Relaxed structures: GaN

In GaN, one Ga atom in 27 was replaced by Be or Hf. All runs used one cell of 54 atoms, in which the atoms and the lattice relaxed.

Be substituting for Ga in GaN (Fm-3m), 1 in 27, relaxed in r2SCAN (doubtful: the result may have an error that comes from the set-up or the analysis):
{"group": "R3m", "cell": {"a": 8.931, "c": 21.959}, "sites": [["Be", "3a", 0, 0, 0.0298], ["Ga", "3a", 0, 0, 0.3342], ["Ga", "3a", 0, 0, 0.6668], ["Ga", "9b", 0.108, 0.2161, 0.8925], ["Ga", "9b", 0.1101, 0.555, 0.8901], ["Ga", "9b", 0.1106, 0.2213, 0.5554], ["Ga", "9b", 0.2199, 0.4399, 0.7805], ["Ga", "9b", 0.221, 0.442, 0.1109], ["Ga", "9b", 0.222, 0.444, 0.4449], ["Ga", "18c", 0.0064, 0.3375, 0.6664], ["N", "3a", 0, 0, 0.1677], ["N", "3a", 0, 0, 0.5033], ["N", "3a", 0, 0, 0.8332], ["N", "9b", 0.1065, 0.2129, 0.0538], ["N", "9b", 0.1102, 0.2205, 0.3903], ["N", "9b", 0.1109, 0.5555, 0.3894], ["N", "9b", 0.2159, 0.4318, 0.607], ["N", "9b", 0.2208, 0.4416, 0.2798], ["N", "9b", 0.2222, 0.4443, 0.9451], ["N", "18c", 0.0013, 0.336, 0.8325]]}

Be substituting for Ga in GaN (Fm-3m), 1 in 27, relaxed in PBEsol (doubtful: the result may have an error that comes from the set-up or the analysis):
{"group": "R3m", "cell": {"a": 8.935, "c": 21.969}, "sites": [["Be", "3a", 0, 0, 0.0279], ["Ga", "3a", 0, 0, 0.3341], ["Ga", "3a", 0, 0, 0.6669], ["Ga", "9b", 0.1083, 0.2166, 0.8923], ["Ga", "9b", 0.1101, 0.5551, 0.8901], ["Ga", "9b", 0.1106, 0.2213, 0.5555], ["Ga", "9b", 0.2203, 0.4407, 0.7802], ["Ga", "9b", 0.2209, 0.4418, 0.1108], ["Ga", "9b", 0.2221, 0.4441, 0.445], ["Ga", "18c", 0.0061, 0.3374, 0.6665], ["N", "3a", 0, 0, 0.1674], ["N", "3a", 0, 0, 0.504], ["N", "3a", 0, 0, 0.8331], ["N", "9b", 0.1064, 0.2128, 0.0533], ["N", "9b", 0.1101, 0.2202, 0.3906], ["N", "9b", 0.1108, 0.5554, 0.3896], ["N", "9b", 0.2161, 0.4322, 0.607], ["N", "9b", 0.2206, 0.4411, 0.2803], ["N", "9b", 0.2219, 0.111, 0.2784], ["N", "18c", 0.0013, 0.3317, 0.1659]]}

Be substituting for Ga in GaN (Fm-3m), 1 in 27, relaxed in r2SCAN+SOC (doubtful: the result may have an error that comes from the set-up or the analysis):
{"group": "R3m", "cell": {"a": 8.93, "c": 21.967}, "sites": [["Be", "3a", 0, 0, 0.0295], ["Ga", "3a", 0, 0, 0.3342], ["Ga", "3a", 0, 0, 0.667], ["Ga", "9b", 0.1081, 0.2162, 0.8925], ["Ga", "9b", 0.1102, 0.5551, 0.8901], ["Ga", "9b", 0.1106, 0.2212, 0.5555], ["Ga", "9b", 0.22, 0.4401, 0.7804], ["Ga", "9b", 0.2211, 0.4421, 0.1109], ["Ga", "9b", 0.222, 0.444, 0.4449], ["Ga", "18c", 0.0064, 0.3375, 0.6664], ["N", "3a", 0, 0, 0.1679], ["N", "3a", 0, 0, 0.5034], ["N", "3a", 0, 0, 0.8331], ["N", "9b", 0.1064, 0.2128, 0.0538], ["N", "9b", 0.1102, 0.2205, 0.3903], ["N", "9b", 0.111, 0.5555, 0.3894], ["N", "9b", 0.216, 0.4319, 0.607], ["N", "9b", 0.2208, 0.4416, 0.2798], ["N", "9b", 0.2221, 0.4443, 0.9451], ["N", "18c", 0.0012, 0.3319, 0.1658]]}

Hf substituting for Ga in GaN (Fm-3m), 1 in 27, relaxed in r2SCAN:
{"group": "Fm-3m", "cell": {"a": 12.74}, "sites": [["Ga", "24e", 0, 0, 0.3334], ["Ga", "32f", 0.1667, 0.1667, 0.3333], ["Ga", "48h", 0, 0.1692, 0.1692], ["Hf", "4a", 0, 0, 0], ["N", "4b", 0, 0, 0.5], ["N", "24e", 0, 0, 0.1701], ["N", "32f", 0.1663, 0.1663, 0.1663], ["N", "48i", 0, 0.1666, 0.3334]]}

Hf substituting for Ga in GaN (Fm-3m), 1 in 27, relaxed in PBEsol:
{"group": "Fm-3m", "cell": {"a": 12.742}, "sites": [["Ga", "24e", 0, 0, 0.3334], ["Ga", "32f", 0.1667, 0.1667, 0.3333], ["Ga", "48h", 0, 0.1691, 0.1691], ["Hf", "4a", 0, 0, 0], ["N", "4b", 0, 0, 0.5], ["N", "24e", 0, 0, 0.17], ["N", "32f", 0.1662, 0.1662, 0.1662], ["N", "48i", 0, 0.1666, 0.3334]]}

Hf substituting for Ga in GaN (Fm-3m), 1 in 27, relaxed in r2SCAN+SOC:
{"group": "Fm-3m", "cell": {"a": 12.739}, "sites": [["Ga", "24e", 0, 0, 0.3334], ["Ga", "32f", 0.1667, 0.1667, 0.3333], ["Ga", "48h", 0, 0.1692, 0.1692], ["Hf", "4a", 0, 0, 0], ["N", "4b", 0, 0, 0.5], ["N", "24e", 0, 0, 0.1701], ["N", "32f", 0.1663, 0.1663, 0.1663], ["N", "48i", 0, 0.1666, 0.3334]]}
